Relaxed structures: Mg14MoGa

In Mg14MoGa, every Mo atom was replaced by Al, V or W. Each began in the structure of Mg14MoGa, and the atoms and the lattice relaxed within its symmetry.

Mg14AlGa (Amm2), relaxed in PBEsol (VASP):
{"group": "Amm2", "cell": {"a": 10.103, "b": 6.287, "c": 10.829}, "sites": [["Al", "2b", 0.5, 0, 0.8321], ["Ga", "2b", 0.5, 0, 0.3315], ["Mg", "2a", 0, 0, 0.3345], ["Mg", "2a", 0, 0, 0.8347], ["Mg", "4c", 0.2519, 0, 0.6678], ["Mg", "4c", 0.2527, 0, 0.1676], ["Mg", "4d", 0, 0.2499, 0.0825], ["Mg", "4e", 0.5, 0.2498, 0.5863], ["Mg", "8f", 0.26, 0.2495, 0.4147]]}

Mg14VGa (Amm2), spin-polarized, relaxed in PBEsol (VASP):
{"group": "Amm2", "cell": {"a": 10.098, "b": 6.178, "c": 10.85}, "sites": [["Ga", "2b", 0.5, 0, 0.3335], ["Mg", "2a", 0, 0, 0.3328], ["Mg", "2a", 0, 0, 0.833], ["Mg", "4c", 0.2531, 0, 0.1684], ["Mg", "4c", 0.2542, 0, 0.6697], ["Mg", "4d", 0, 0.25, 0.5812], ["Mg", "4e", 0.5, 0.2482, 0.586], ["Mg", "8f", 0.2625, 0.2484, 0.9146], ["V", "2b", 0.5, 0, 0.8318]]}

Mg14WGa (Amm2), relaxed in PBEsol (VASP):
{"group": "Amm2", "cell": {"a": 10.049, "b": 6.089, "c": 10.771}, "sites": [["Ga", "2b", 0.5, 0, 0.3295], ["Mg", "2a", 0, 0, 0.3333], ["Mg", "2a", 0, 0, 0.8326], ["Mg", "4c", 0.2496, 0, 0.1685], ["Mg", "4c", 0.2585, 0, 0.6727], ["Mg", "4d", 0, 0.2485, 0.5807], ["Mg", "4e", 0.5, 0.2499, 0.0854], ["Mg", "8f", 0.2658, 0.2459, 0.9146], ["W", "2b", 0.5, 0, 0.8316]]}
